Relaxed structures: HfZr3N4

In HfZr3N4, a fraction x of the N atoms was replaced by C. Every composition used one cell of 8 atoms with 4 of these sites, and the atoms and the lattice relaxed.

HfZr3CN3 (Amm2), relaxed in PBE (Quantum ESPRESSO):
{"group": "Amm2", "cell": {"a": 3.257, "b": 6.536, "c": 9.221}, "sites": [["C", "2a", 0, 0, 0.7517], ["Hf", "2a", 0, 0, 0.9979], ["N", "2a", 0, 0, 0.2471], ["N", "4e", 0.5, 0.2443, 0.0006], ["Zr", "2a", 0, 0, 0.5022], ["Zr", "4e", 0.5, 0.2473, 0.75]]}

HfZr3C4 (Cmmm), relaxed in PBE (Quantum ESPRESSO):
{"group": "Cmmm", "cell": {"a": 6.639, "b": 9.39, "c": 3.32}, "sites": [["C", "4h", 0.2478, 0, 0.5], ["C", "4i", 0, 0.2489, 0], ["Hf", "2a", 0, 0, 0], ["Zr", "2b", 0, 0.5, 0], ["Zr", "4f", 0.25, 0.25, 0.5]]}
